Relaxed structures: Si5GeN8

A uniaxial stress strained Si5GeN8 along [100]. Positive strain is tensile. Indices refer to the conventional cell of the ordered crystal (Cc). On the hexagonal axes of the simpler crystal in which Si and Ge aren't told apart, [100] is of the type <11-20>. The atoms and the rest of the lattice relaxed, so that the only stress is the imposed one.

Si5GeN8 (Cc), -0.8% uniaxial strain along [100], relaxed in r2SCAN (VASP):
{"group": "Cc", "cell": {"a": 7.743, "b": 13.594, "c": 5.684, "beta": 90.67}, "sites": [["Ge", "4a", 0.295, 0.2147, 0.8044], ["N", "4a", 0.0097, 0.3353, 0.3676], ["N", "4a", 0.1321, 0.4768, 0.0338], ["N", "4a", 0.1413, 0.1949, 0.0398], ["N", "4a", 0.2181, 0.1696, 0.5164], ["N", "4a", 0.3159, 0.0047, 0.7648], ["N", "4a", 0.3417, 0.3463, 0.7636], ["N", "4a", 0.3421, 0.3424, 0.2624], ["N", "4a", 0.4997, 0.4999, 0.5103], ["Si", "4a", 0.0305, 0.4593, 0.3052], ["Si", "4a", 0.1768, 0.2567, 0.3022], ["Si", "4a", 0.2106, 0.0422, 0.5065], ["Si", "4a", 0.3302, 0.417, 0.013], ["Si", "4a", 0.4563, 0.3753, 0.5137]]}

Si5GeN8 (Cc), -0.8% uniaxial strain along [100], relaxed in PBEsol (VASP):
{"group": "Cc", "cell": {"a": 7.76, "b": 13.634, "c": 5.699, "beta": 90.67}, "sites": [["Ge", "4a", 0.2052, 0.2857, 0.6955], ["N", "4a", 0.0003, 0.0001, 0.9901], ["N", "4a", 0.1581, 0.1543, 0.7363], ["N", "4a", 0.1587, 0.1577, 0.2376], ["N", "4a", 0.1835, 0.4951, 0.7355], ["N", "4a", 0.2822, 0.3305, 0.983], ["N", "4a", 0.3584, 0.3055, 0.4604], ["N", "4a", 0.3674, 0.0229, 0.4662], ["N", "4a", 0.4907, 0.1648, 0.1317], ["Si", "4a", 0.044, 0.1247, 0.9864], ["Si", "4a", 0.1696, 0.0831, 0.4872], ["Si", "4a", 0.2891, 0.4579, 0.9938], ["Si", "4a", 0.324, 0.2436, 0.1976], ["Si", "4a", 0.4686, 0.041, 0.1949]]}

Si5GeN8 (Cc), -1.6% uniaxial strain along [100], relaxed in r2SCAN (VASP):
{"group": "Cc", "cell": {"a": 7.681, "b": 13.624, "c": 5.694, "beta": 90.74}, "sites": [["Ge", "4a", 0.2942, 0.215, 0.8038], ["N", "4a", 0.0101, 0.3352, 0.3677], ["N", "4a", 0.1318, 0.477, 0.0348], ["N", "4a", 0.1415, 0.1947, 0.0402], ["N", "4a", 0.2186, 0.1695, 0.5157], ["N", "4a", 0.3157, 0.0048, 0.7649], ["N", "4a", 0.3406, 0.3464, 0.7635], ["N", "4a", 0.3431, 0.3423, 0.2618], ["N", "4a", 0.4992, 0.4999, 0.5103], ["Si", "4a", 0.0309, 0.4589, 0.3061], ["Si", "4a", 0.1775, 0.2564, 0.3018], ["Si", "4a", 0.211, 0.0423, 0.5064], ["Si", "4a", 0.3301, 0.4167, 0.0129], ["Si", "4a", 0.4558, 0.3756, 0.5141]]}

Si5GeN8 (Cc), -1.6% uniaxial strain along [100], relaxed in PBEsol (VASP):
{"group": "Cc", "cell": {"a": 7.698, "b": 13.667, "c": 5.71, "beta": 90.75}, "sites": [["Ge", "4a", 0.206, 0.2855, 0.6962], ["N", "4a", 0.0008, 0.0001, 0.9901], ["N", "4a", 0.1578, 0.1576, 0.2379], ["N", "4a", 0.1592, 0.1543, 0.7363], ["N", "4a", 0.1837, 0.4951, 0.7356], ["N", "4a", 0.2819, 0.3306, 0.9836], ["N", "4a", 0.3582, 0.3056, 0.46], ["N", "4a", 0.3676, 0.0227, 0.4653], ["N", "4a", 0.4904, 0.1648, 0.1319], ["Si", "4a", 0.0446, 0.1243, 0.9858], ["Si", "4a", 0.1697, 0.0835, 0.4872], ["Si", "4a", 0.2887, 0.4578, 0.994], ["Si", "4a", 0.3234, 0.2439, 0.1981], ["Si", "4a", 0.4681, 0.0414, 0.1941]]}

Si5GeN8 (Cc), -2.4% uniaxial strain along [100], relaxed in r2SCAN (VASP):
{"group": "Cc", "cell": {"a": 7.618, "b": 13.654, "c": 5.704, "beta": 90.8}, "sites": [["Ge", "4a", 0.2935, 0.2152, 0.8031], ["N", "4a", 0.0106, 0.335, 0.3681], ["N", "4a", 0.1314, 0.4771, 0.0358], ["N", "4a", 0.1417, 0.1945, 0.0406], ["N", "4a", 0.2192, 0.1693, 0.515], ["N", "4a", 0.3153, 0.0049, 0.7653], ["N", "4a", 0.3393, 0.3464, 0.7632], ["N", "4a", 0.3443, 0.3421, 0.2609], ["N", "4a", 0.4986, 0.4999, 0.5101], ["Si", "4a", 0.0313, 0.4585, 0.3071], ["Si", "4a", 0.1783, 0.256, 0.3012], ["Si", "4a", 0.2114, 0.0424, 0.5065], ["Si", "4a", 0.3298, 0.4163, 0.0127], ["Si", "4a", 0.4552, 0.376, 0.5144]]}

Si5GeN8 (Cc), -2.4% uniaxial strain along [100], relaxed in PBEsol (VASP):
{"group": "Cc", "cell": {"a": 7.635, "b": 13.697, "c": 5.72, "beta": 90.82}, "sites": [["Ge", "4a", 0.2933, 0.2147, 0.803], ["N", "4a", 0.0102, 0.3348, 0.3689], ["N", "4a", 0.1319, 0.4773, 0.036], ["N", "4a", 0.1419, 0.1942, 0.0403], ["N", "4a", 0.2189, 0.1692, 0.5156], ["N", "4a", 0.3159, 0.0052, 0.7651], ["N", "4a", 0.3394, 0.3457, 0.7632], ["N", "4a", 0.3436, 0.342, 0.2608], ["N", "4a", 0.4986, 0.4999, 0.5096], ["Si", "4a", 0.0323, 0.4581, 0.3072], ["Si", "4a", 0.1775, 0.2557, 0.3013], ["Si", "4a", 0.2117, 0.0423, 0.5062], ["Si", "4a", 0.33, 0.4161, 0.0124], ["Si", "4a", 0.4548, 0.376, 0.5142]]}

Si5GeN8 (Cc), -2.4% uniaxial strain along [100], other dimensions held, relaxed in r2SCAN (VASP):
{"group": "Cc", "cell": {"a": 7.618, "b": 13.564, "c": 5.675, "beta": 90.59}, "sites": [["Ge", "4a", 0.2938, 0.215, 0.8037], ["N", "4a", 0.0102, 0.335, 0.3706], ["N", "4a", 0.1317, 0.477, 0.0356], ["N", "4a", 0.1413, 0.1946, 0.0408], ["N", "4a", 0.2192, 0.1693, 0.5158], ["N", "4a", 0.3159, 0.0044, 0.7642], ["N", "4a", 0.3385, 0.3465, 0.7621], ["N", "4a", 0.3445, 0.3417, 0.2602], ["N", "4a", 0.499, 0.4999, 0.5095], ["Si", "4a", 0.0312, 0.4588, 0.3072], ["Si", "4a", 0.178, 0.2561, 0.3021], ["Si", "4a", 0.2114, 0.0423, 0.5063], ["Si", "4a", 0.33, 0.4164, 0.0122], ["Si", "4a", 0.4552, 0.3757, 0.5135]]}

Si5GeN8 (Cc), -2.4% uniaxial strain along [100], other dimensions held, relaxed in PBEsol (VASP):
{"group": "Cc", "cell": {"a": 7.635, "b": 13.602, "c": 5.689, "beta": 90.59}, "sites": [["Ge", "4a", 0.2063, 0.2855, 0.6961], ["N", "4a", 0.0011, 0.0001, 0.9911], ["N", "4a", 0.1561, 0.1585, 0.2401], ["N", "4a", 0.1616, 0.1542, 0.738], ["N", "4a", 0.1834, 0.4955, 0.7362], ["N", "4a", 0.2811, 0.3308, 0.9834], ["N", "4a", 0.3585, 0.3058, 0.4593], ["N", "4a", 0.3676, 0.0228, 0.4642], ["N", "4a", 0.4901, 0.1651, 0.1281], ["Si", "4a", 0.0453, 0.1243, 0.9868], ["Si", "4a", 0.1698, 0.0839, 0.4882], ["Si", "4a", 0.2883, 0.4579, 0.9941], ["Si", "4a", 0.3229, 0.2442, 0.1976], ["Si", "4a", 0.4678, 0.0415, 0.1926]]}
